Relaxed structures: Nb3VTe8

The amount of Sb in a sheet of Nb3VTe8 was varied, by putting it in place of one Te atom (next to 2 Nb and 1 V) in cells of 36 and 12 atoms. In each cell the atoms and the in-plane lattice relaxed.

A sheet of Nb3VTe8, spin-polarized, not the ground state, relaxed in r2SCAN:
12
Lattice="7.4292 0 0 -3.7146 6.4339 0 0 0 16.7123" pbc="T T F"
Te 3.715 2.145 6.541
Te 0 2.179 6.577
Te -1.828 5.344 6.577
Te 1.828 5.344 6.577
Nb 1.857 1.072 8.356
Nb 5.572 1.072 8.356
V 0 4.289 8.356
Nb 3.715 4.289 8.356
Te -1.828 3.234 10.135
Te 1.828 3.234 10.135
Te 0 6.4 10.135
Te 0 0 10.171

A sheet of Nb3VTe8, spin-polarized, not the ground state, relaxed in PBEsol:
12
Lattice="7.1548 0 0 -3.5774 6.1963 0 0 0 16.7123" pbc="T T F"
Te 0 2.124 6.543
Te 3.577 2.065 6.49
Te -1.738 5.134 6.543
Te 1.738 5.134 6.543
Nb 1.789 1.033 8.356
Nb 5.366 1.033 8.356
V 0 4.131 8.356
Nb 3.577 4.131 8.356
Te 0 0 10.222
Te -1.738 3.127 10.17
Te 1.738 3.127 10.17
Te 0 6.138 10.17

Sb substituting for Te (next to 2 Nb and 1 V) in a sheet of Nb3VTe8, 4.17% Sb, spin-polarized, not the ground state, relaxed in r2SCAN (doubtful: the cells may differ in a second way, such as a distortion that only some of them made, so their differences needn't come from the stated change):
36
Lattice="0 12.816 0 -11.1098 -6.408 0 0 0 16.7123" pbc="T T F"
Te -5.451 -1.001 6.529
Te -7.353 2.181 6.499
Te -5.659 5.407 6.529
Te 0 8.444 6.535
Te -3.756 8.589 6.499
Te -7.499 -4.201 6.563
Te -9.286 -1.138 6.644
Sb 0 2.142 6.563
Te -3.611 2.207 6.563
Te -9.271 5.279 6.552
Te -1.823 5.27 6.644
Te -1.839 11.687 6.552
Nb -7.207 -1.964 8.342
Nb -9.078 1.081 8.34
V -7.424 4.242 8.34
Nb -3.903 4.444 8.342
Nb -2.032 7.489 8.34
V -3.686 10.65 8.34
Nb -1.823 0.908 8.389
Nb -5.466 1.234 8.352
Nb -9.286 7.316 8.389
Nb -5.644 7.642 8.352
Nb 0 10.445 8.364
V 0 4.169 8.454
Te -9.224 -3.194 10.042
Te -1.885 3.214 10.042
Te 0 6.356 10.015
Te -5.512 -3.135 10.206
Te -3.697 -0.038 10.151
Te -7.316 0.066 10.215
Te -9.22 3.174 10.179
Te -5.598 3.273 10.206
Te -7.413 6.37 10.151
Te -3.794 6.474 10.215
Te -1.89 9.582 10.179
Te 0 12.72 10.202

Sb substituting for Te (next to 2 Nb and 1 V) in a sheet of Nb3VTe8, 4.17% Sb, spin-polarized, not the ground state, relaxed in PBEsol (doubtful: the cells may differ in a second way, such as a distortion that only some of them made, so their differences needn't come from the stated change):
36
Lattice="0 12.2196 0 -10.6447 -6.1098 0 0 0 16.7123" pbc="T T F"
Te -7.116 -4.032 6.393
Te -5.089 -1.067 6.419
Te -3.529 2.078 6.393
Sb 0 2.206 6.393
Te -5.556 5.042 6.419
Te -7.021 2.083 6.538
Te 0 7.932 6.536
Te -3.624 8.193 6.538
Te -8.845 -1.09 6.573
Te -1.8 5.02 6.573
Te -8.974 5.085 6.597
Te -1.67 11.195 6.597
Nb -6.78 -2.023 8.327
Nb -5.111 0.888 8.336
V -7.328 4.128 8.348
Nb -3.865 4.087 8.327
Nb -5.534 6.998 8.336
V -3.317 10.238 8.348
Nb -8.879 -4.819 8.366
Nb -8.55 0.93 8.389
Nb -1.765 1.291 8.366
V 0 4.27 8.429
Nb -2.095 7.04 8.389
Nb 0 9.809 8.382
Te 0 6.159 10.146
Te 0 12.211 10.065
Te -8.847 -2.887 10.192
Te -3.387 -0.014 10.222
Te -5.48 3.013 10.16
Te -1.798 3.223 10.192
Te -7.258 6.096 10.222
Te -5.165 9.123 10.16
Te -6.893 -0.062 10.305
Te -8.807 3.011 10.27
Te -3.752 6.048 10.305
Te -1.838 9.121 10.27

Sb substituting for Te (next to 2 Nb and 1 V) in a sheet of Nb3VTe8, 12.5% Sb, spin-polarized, not the ground state, relaxed in r2SCAN:
12
Lattice="7.3561 0 0 -3.678 6.397 0 0 0 16.7123" pbc="T T F"
Te 3.678 2.14 6.52
Sb 0 2.169 6.501
Te -1.803 5.309 6.577
Te 1.803 5.309 6.577
Nb 3.678 4.257 8.349
Nb 1.811 1.083 8.363
Nb 5.545 1.083 8.363
V 0 4.242 8.384
Te 0 6.364 10.125
Te -1.815 3.214 10.161
Te 1.815 3.214 10.161
Te 3.678 6.393 10.192

Sb substituting for Te (next to 2 Nb and 1 V) in a sheet of Nb3VTe8, 12.5% Sb, spin-polarized, not the ground state, relaxed in PBEsol:
12
Lattice="6.8745 0 0 -3.4373 6.2382 0 0 0 16.7123" pbc="T T F"
Te 3.437 2.105 6.446
Sb 0 2.172 6.434
Te -1.666 5.184 6.517
Te 1.666 5.184 6.517
Nb 1.714 1.041 8.37
Nb 5.161 1.041 8.37
Nb 3.437 4.147 8.354
V 0 4.171 8.387
Te -1.668 3.118 10.214
Te 1.668 3.118 10.214
Te 0 6.169 10.195
Te 3.437 6.216 10.256
